Relaxed structures: Ru2Co3NiAl6

One point defect at a time was put into Ru2Co3NiAl6: Ni-on-Al antisite (next to 6 Al, 4 Co, 2 Ni and 2 Ru); Al-on-Co antisite (site 1 of 2); C interstitial. The perfect cell has 24 atoms. Its lattice was held, and the atoms relaxed.

Ru2Co3NiAl6 (Pmmm), relaxed in r2SCAN:
{"group": "Pmmm", "cell": {"a": 2.924, "b": 5.769, "c": 8.593}, "sites": [["Al", "2m", 0, 0.2457, 0], ["Al", "4u", 0, 0.243, 0.3339], ["Co", "1d", 0.5, 0, 0.5], ["Co", "2s", 0.5, 0, 0.1678], ["Ni", "1h", 0.5, 0.5, 0.5], ["Ru", "2t", 0.5, 0.5, 0.1736]]}

Ru2Co3NiAl6 (Pmmm), relaxed in PBEsol:
{"group": "Pmmm", "cell": {"a": 2.922, "b": 5.765, "c": 8.576}, "sites": [["Al", "2m", 0, 0.2449, 0], ["Al", "4u", 0, 0.2425, 0.3342], ["Co", "1d", 0.5, 0, 0.5], ["Co", "2s", 0.5, 0, 0.1678], ["Ni", "1h", 0.5, 0.5, 0.5], ["Ru", "2t", 0.5, 0.5, 0.1735]]}

A neutral Ni-on-Al antisite (next to 6 Al, 4 Co, 2 Ni and 2 Ru) in Ru2Co3NiAl6 (Pmmm), 24-atom cell, spin-polarized, relaxed in r2SCAN (doubtful):
24
Lattice="5.8484 0 0 2.9242 -5.7687 0 -2.9242 0 -8.5929" pbc="T T T"
Al 0 -4.353 -8.592
Al 2.924 -4.362 -8.59
Ru 1.459 -2.884 -7.109
Ru 4.389 -2.884 -7.109
Co -1.468 -0.001 -7.148
Co 1.468 -0.001 -7.148
Al 2.924 -4.365 -5.724
Al 5.848 -4.36 -5.684
Al 0 -1.399 -5.722
Al 2.924 -1.411 -5.714
Ni 1.459 -2.882 -4.281
Ni 4.39 -2.882 -4.281
Co -1.456 -0.001 -4.292
Co 1.456 -0.001 -4.292
Al 2.924 -4.365 -2.877
Ni 5.848 -4.409 -2.918
Al 0 -1.403 -2.874
Al 2.924 -1.378 -2.857
Ru 1.441 -2.9 -1.502
Ru 4.407 -2.9 -1.502
Co 4.399 -5.749 -1.447
Co 7.298 -5.749 -1.447
Al 2.924 -1.41 -0.001
Al 5.848 -1.406 -0.003

A neutral Ni-on-Al antisite (next to 6 Al, 4 Co, 2 Ni and 2 Ru) in Ru2Co3NiAl6 (Pmmm), 24-atom cell, spin-polarized, relaxed in PBEsol:
24
Lattice="5.8433 0 0 2.9217 -5.765 0 -2.9217 0 -8.5758" pbc="T T T"
Ru 1.457 -2.885 -7.099
Ru 4.386 -2.885 -7.099
Co -1.469 0 -7.128
Co 1.469 0 -7.128
Al 2.922 -4.363 -5.707
Al 0 -1.403 -5.708
Al 2.922 -1.412 -5.696
Al 5.843 -4.354 -5.649
Ni 1.461 -2.881 -4.267
Ni 4.383 -2.881 -4.267
Co -1.45 -0.006 -4.284
Co 1.45 -0.006 -4.284
Al 2.922 -4.369 -2.88
Ni 5.843 -4.382 -2.918
Al 0 -1.408 -2.876
Al 2.922 -1.359 -2.854
Co 4.388 -5.745 -1.452
Co 7.299 -5.745 -1.452
Ru 1.441 -2.903 -1.5
Ru 4.402 -2.903 -1.5
Al 2.922 -4.355 0.001
Al 5.843 -4.368 -0.005
Al 2.922 -1.401 -0.001
Al 5.843 -1.403 -0.004

A neutral Al-on-Co antisite (site 1 of 2) in Ru2Co3NiAl6 (Pmmm), 24-atom cell, spin-polarized, relaxed in r2SCAN:
{"group": "Fmm2", "cell": {"a": 5.848, "b": 11.537, "c": 17.186}, "sites": [["Al", "4a", 0, 0, 0.1664], ["Al", "16e", 0.2342, 0.1268, 0.5783], ["Al", "16e", 0.2362, 0.1269, 0.7544], ["Al", "16e", 0.249, 0.1188, 0.917], ["Co", "4a", 0, 0, 0.003], ["Co", "4a", 0, 0, 0.331], ["Co", "4a", 0, 0, 0.4994], ["Co", "4a", 0, 0, 0.6664], ["Co", "4a", 0, 0, 0.8339], ["Ni", "8c", 0, 0.2462, 0.9983], ["Ru", "8c", 0, 0.2401, 0.1635], ["Ru", "8c", 0, 0.2474, 0.3387]]}

A neutral Al-on-Co antisite (site 1 of 2) in Ru2Co3NiAl6 (Pmmm), 24-atom cell, spin-polarized, relaxed in PBEsol:
{"group": "Fmm2", "cell": {"a": 5.843, "b": 11.53, "c": 17.152}, "sites": [["Al", "4a", 0, 0, 0.3344], ["Al", "16e", 0.2345, 0.1266, 0.9216], ["Al", "16e", 0.2367, 0.1267, 0.746], ["Al", "16e", 0.249, 0.1188, 0.5827], ["Co", "4a", 0, 0, 0.168], ["Co", "4a", 0, 0, 0.4976], ["Co", "4a", 0, 0, 0.6667], ["Co", "4a", 0, 0, 0.8341], ["Co", "4a", 0, 0, 0.9997], ["Ni", "8c", 0, 0.2457, 0.5017], ["Ru", "8c", 0, 0.2395, 0.3364], ["Ru", "8c", 0, 0.2473, 0.1611]]}

A neutral C interstitial in Ru2Co3NiAl6 (Pmmm), 24-atom cell, spin-polarized, relaxed in r2SCAN:
{"group": "Fmmm", "cell": {"a": 5.848, "b": 11.537, "c": 17.186}, "sites": [["Al", "8h", 0, 0.1247, 0], ["Al", "8h", 0, 0.1609, 0.5], ["Al", "16m", 0, 0.1296, 0.1679], ["Al", "16m", 0, 0.1305, 0.3305], ["C", "4b", 0, 0, 0.5], ["Co", "8f", 0.25, 0.25, 0.25], ["Co", "16j", 0.25, 0.25, 0.0874], ["Ni", "8d", 0.25, 0, 0.25], ["Ru", "16n", 0.2456, 0, 0.4144]]}

A neutral C interstitial in Ru2Co3NiAl6 (Pmmm), 24-atom cell, spin-polarized, relaxed in PBEsol:
{"group": "Fmmm", "cell": {"a": 5.843, "b": 11.53, "c": 17.152}, "sites": [["Al", "8h", 0, 0.1242, 0.5], ["Al", "8h", 0, 0.1609, 0], ["Al", "16m", 0, 0.129, 0.3318], ["Al", "16m", 0, 0.1299, 0.1697], ["C", "4a", 0, 0, 0], ["Co", "8f", 0.25, 0.25, 0.25], ["Co", "16j", 0.25, 0.25, 0.0877], ["Ni", "8d", 0.25, 0, 0.25], ["Ru", "16n", 0.2459, 0, 0.0855]]}
